Relaxed structures: NiGe

Films of NiGe with (001) faces were cut to different thicknesses. Each has the bulk's composition, and bare surfaces. The in-plane lattice was held at the bulk's, and all atoms relaxed.

The (001) surface of NiGe (Pnma), 5.8 Å film, relaxed in PBE (GPAW):
8
Lattice="5.3924 0 0 0 3.4802 0 0 0 17.823" pbc="T T F"
Ge 4.412 2.61 6.625
Ni 2.912 0.87 7.351
Ni 0.023 0.87 7.878
Ge 1.606 2.61 8.195
Ge 3.786 0.87 9.628
Ni 5.37 2.61 9.945
Ni 2.48 2.61 10.472
Ge 0.981 0.87 11.198
